Relaxed structures: IrCo5

In IrCo5, one Co atom in 30 (next to 9 Co and 3 Ir) was replaced by Mn, Fe or Zn. All runs used one cell of 36 atoms, in which the atoms and the lattice relaxed.

Mn substituting for Co (next to 9 Co and 3 Ir) in IrCo5 (P-62m), 1 in 30, spin-polarized, relaxed in r2SCAN:
{"group": "P-6", "cell": {"a": 7.629, "c": 8.221}, "sites": [["Co", "1b", 0, 0, 0.5], ["Co", "1c", "1/3", "2/3", 0], ["Co", "1d", "1/3", "2/3", 0.5], ["Co", "1e", "2/3", "1/3", 0], ["Co", "1f", "2/3", "1/3", 0.5], ["Co", "3j", 0.3369, 0.3367, 0], ["Co", "3k", 0.3341, 0.3332, 0.5], ["Co", "6l", 0.2188, 0.7722, 0.2487], ["Co", "6l", 0.2225, 0.1148, 0.2561], ["Co", "6l", 0.553, 0.4377, 0.2502], ["Ir", "3j", 0.3363, 0.0006, 0], ["Ir", "3k", 0.0017, 0.3357, 0.5], ["Mn", "1a", 0, 0, 0]]}

Mn substituting for Co (next to 9 Co and 3 Ir) in IrCo5 (P-62m), 1 in 30, spin-polarized, relaxed in PBEsol (doubtful):
{"group": "P-6", "cell": {"a": 7.532, "c": 8.104}, "sites": [["Co", "1b", 0, 0, 0.5], ["Co", "1c", "1/3", "2/3", 0], ["Co", "1d", "1/3", "2/3", 0.5], ["Co", "1e", "2/3", "1/3", 0], ["Co", "1f", "2/3", "1/3", 0.5], ["Co", "3j", 0.3358, 0.3355, 0], ["Co", "3k", 0.3342, 0.3338, 0.5], ["Co", "6l", 0.2196, 0.7724, 0.2499], ["Co", "6l", 0.2204, 0.1161, 0.2508], ["Co", "6l", 0.5539, 0.4404, 0.2497], ["Ir", "3j", 0.3303, 0.0003, 0], ["Ir", "3k", 0.0002, 0.333, 0.5], ["Mn", "1a", 0, 0, 0]]}

Fe substituting for Co (next to 9 Co and 3 Ir) in IrCo5 (P-62m), 1 in 30, spin-polarized, relaxed in r2SCAN:
{"group": "P-6", "cell": {"a": 7.624, "c": 8.199}, "sites": [["Co", "1b", 0, 0, 0.5], ["Co", "1c", "1/3", "2/3", 0], ["Co", "1d", "1/3", "2/3", 0.5], ["Co", "1e", "2/3", "1/3", 0], ["Co", "1f", "2/3", "1/3", 0.5], ["Co", "3j", 0.0001, 0.6656, 0], ["Co", "3k", 0.334, 0.3333, 0.5], ["Co", "6l", 0.2189, 0.7722, 0.2492], ["Co", "6l", 0.2207, 0.1143, 0.2533], ["Co", "6l", 0.5526, 0.438, 0.2501], ["Fe", "1a", 0, 0, 0], ["Ir", "3j", 0.3349, 0.0003, 0], ["Ir", "3k", 0.0009, 0.3345, 0.5]]}

Fe substituting for Co (next to 9 Co and 3 Ir) in IrCo5 (P-62m), 1 in 30, spin-polarized, relaxed in PBEsol:
{"group": "P-6", "cell": {"a": 7.528, "c": 8.123}, "sites": [["Co", "1b", 0, 0, 0.5], ["Co", "1c", "1/3", "2/3", 0], ["Co", "1d", "1/3", "2/3", 0.5], ["Co", "1e", "2/3", "1/3", 0], ["Co", "1f", "2/3", "1/3", 0.5], ["Co", "3j", 0.0002, 0.6665, 0], ["Co", "3k", 0.0002, 0.6666, 0.5], ["Co", "6l", 0.2192, 0.7724, 0.2499], ["Co", "6l", 0.2197, 0.1136, 0.2511], ["Co", "6l", 0.5528, 0.439, 0.2499], ["Fe", "1a", 0, 0, 0], ["Ir", "3j", 0.0001, 0.3333, 0], ["Ir", "3k", 0.0002, 0.3337, 0.5]]}

Zn substituting for Co (next to 9 Co and 3 Ir) in IrCo5 (P-62m), 1 in 30, spin-polarized, relaxed in r2SCAN:
{"group": "P-6", "cell": {"a": 7.624, "c": 8.201}, "sites": [["Co", "1b", 0, 0, 0.5], ["Co", "1c", "1/3", "2/3", 0], ["Co", "1d", "1/3", "2/3", 0.5], ["Co", "1e", "2/3", "1/3", 0], ["Co", "1f", "2/3", "1/3", 0.5], ["Co", "3j", 0.3386, 0.3381, 0], ["Co", "3k", 0.3339, 0.3333, 0.5], ["Co", "6l", 0.22, 0.7718, 0.2498], ["Co", "6l", 0.2217, 0.1161, 0.2538], ["Co", "6l", 0.5535, 0.4386, 0.2504], ["Ir", "3j", 0.3344, 0.0001, 0], ["Ir", "3k", 0.0006, 0.334, 0.5], ["Zn", "1a", 0, 0, 0]]}
